Crystal record: Sr2AlMnO5F (Pmmm)

This crystal was built from Sr2GaMnO5F (Pmmm) by replacing Ga by Al.

We optimised the atoms and lattice with plane-wave PBEsol in our DFT code, keeping the symmetry. For comparison we relaxed it with the machine-learned potential MACE-MPA-0.

Computing times, on virtual CPUs of a shared Intel Xeon (Granite Rapids) server
Method | k-points | One run
PBEsol (our DFT code) | 9×9×5 | 73 s on 1 CPU
r2SCAN (VASP) | 9×9×5 | not given
HSEsol (our DFT code) | 5×5×3 | 1.8 min on 4 CPUs
MACE-MPA-0 | n/a | under 1 s on 1 CPU
One run is the wall time to compute the 10-atom cell from scratch, at fixed geometry with those k-points, plus any analysis of its bands, orbitals and charges, which differs between methods.

PBEsol: This metal's phonons change too much with the k-mesh or smearing to give. PBEsol often misses the gap of magnetic compounds like this one. The formation energy's elemental references include antiferromagnetic fcc Mn. Bulk Sr2AlMnO5F was computed with parallel spins. At its relaxed geometry under PBEsol, the lower of two antiparallel starts ends about 110 meV per magnetic atom lower, so the moment, gap and stability given are not the ground state's.

data_Sr2AlMnO5F
_symmetry_space_group_name_H-M 'Pmmm'
_symmetry_Int_Tables_number 47
_cell_length_a 3.77
_cell_length_b 3.814
_cell_length_c 7.546
_cell_angle_alpha 90
_cell_angle_beta 90
_cell_angle_gamma 90
loop_
_atom_site_label
_atom_site_fract_x
_atom_site_fract_y
_atom_site_fract_z
O1 0.5 0 0
O2 0 0.5 0
O3 0 0 0.2505
O4 0.5 0 0.5
F1 0 0.5 0.5
Mn1 0 0 0
Al1 0 0 0.5
Sr1 0.5 0.5 0.2398

At 0 K, PBEsol finds no imaginary vibration at the zone centre.

Property | Method and value
Formation energy (eV/atom) | PBEsol gives −2.793
Spin moment per atom (μB) | PBEsol gives 0.30
Volume per atom (Å³) | PBEsol gives 10.85, MACE-MPA-0 gives 11.53
Bulk modulus (GPa) | PBEsol gives 170, MACE-MPA-0 gives 132

It has no band gap in PBEsol, and the states at the Fermi level are mainly Mn d and O p.